Magnetic moments of Cs2VOF5 (Cmcm)

The starting structure is that of K2CrOF5 (C2/c), with Cr replaced by V, and K replaced by Cs.

VASP relaxed the atoms and the lattice in PBE+U, with PBE PAW potentials (O, F, V_pv, Cs_sv), a 520 eV cutoff, Gaussian smearing of 0.05 eV, U = 3.25 eV on V d and 4×4×3 k-points along the computed cell's own vectors. r2SCAN was run once at that geometry, with no U, from the same starting spins. The spins are collinear and spin–orbit coupling is left out, so no moment has an orbital part. An atom's moment is the part within a sphere round it, so the atoms' moments needn't add up to the cell's.

Computing times, on virtual CPUs of a shared server
Method | k-points | Work | Runs | Total CPU time
PBE+U (VASP) | 4×4×3 | 1 cell of 18 atoms, relaxed | 3 | 99 min
r2SCAN (VASP) | 4×4×3 | 1 cell of 18 atoms, fixed geometry | 1 | 1.8 h
A total includes any relaxation, mostly from another method's geometry, and further runs for band edges, spin states, other properties or references, whose cells and meshes can differ.

The atoms moved far, or the cell changed much in shape, as it relaxed. So its bonds may not be those of the starting structure. The PBE+U formation energy is against the pure elements, each relaxed by the same method but with no U on V. It includes the fitted corrections of Wang et al. (2021) that the Materials Project uses: −0.687 eV for each O, −0.462 eV for each F and −1.700 eV for each V. In a test on known compounds, such values lay typically 0.05 eV per atom from measured enthalpies, and over 0.18 in one case of ten. It doesn't show whether the crystal is stable against other compounds.

The crystal is orthorhombic (Cmcm). Its 18-atom cell in JSON:
{"lattice_angstrom": [[4.5982, -4.6778, 0.2188], [4.5982, 4.6778, 0.2188], [-0.4299, 0.0, 9.0322]], "species": ["O", "O", "F", "F", "F", "F", "F", "F", "F", "F", "F", "F", "V", "V", "Cs", "Cs", "Cs", "Cs"], "fractional": [[0.0528, 0.9472, 0.75], [0.9472, 0.0528, 0.25], [0.2486, 0.7514, 0.9564], [0.2486, 0.7514, 0.5436], [0.7514, 0.2486, 0.0436], [0.7514, 0.2486, 0.4564], [0.4443, 0.5557, 0.75], [0.5557, 0.4443, 0.25], [0.0458, 0.5483, 0.75], [0.4517, 0.9542, 0.75], [0.9542, 0.4517, 0.25], [0.5483, 0.0458, 0.25], [0.229, 0.771, 0.75], [0.771, 0.229, 0.25], [0.2668, 0.2668, 0.0], [0.7332, 0.7332, 0.5], [0.7332, 0.7332, 0.0], [0.2668, 0.2668, 0.5]]}

Spin moments in μB, in the same order of atoms:
PBE+U: 0.00 0.00 0.00 0.00 0.00 0.00 0.00 0.00 0.00 0.00 0.00 0.00 0.00 0.00 0.00 0.00 0.00 0.00
r2SCAN: 0.00 0.00 0.00 0.00 0.00 0.00 0.00 0.00 0.00 0.00 0.00 0.00 0.00 0.00 0.00 0.00 0.00 0.00

Net spin moment of the 18-atom cell: PBE+U gives 0.00 μB, r2SCAN gives 0.01 μB
Formation energy: PBE+U gives −3.006 eV/atom
Volume: PBE+U gives 21.64 Å³ per atom

In PBE+U the state given has no atom with a moment of 0.1 μB or more, and a gap at the computed k-points. Its spins started with sizes of 3 μB on V. The crystal was first relaxed from a start with parallel spins, and one other pattern of signs was then tried at that geometry. That ended with much the same moments as the first. An order that wasn't tried may lie lower. The relaxation kept the symmetry of the atoms and their starting spins. Any distortions of under 0.02 Å were then averaged out. The crystal started in the space group C2/c and ended in Cmcm.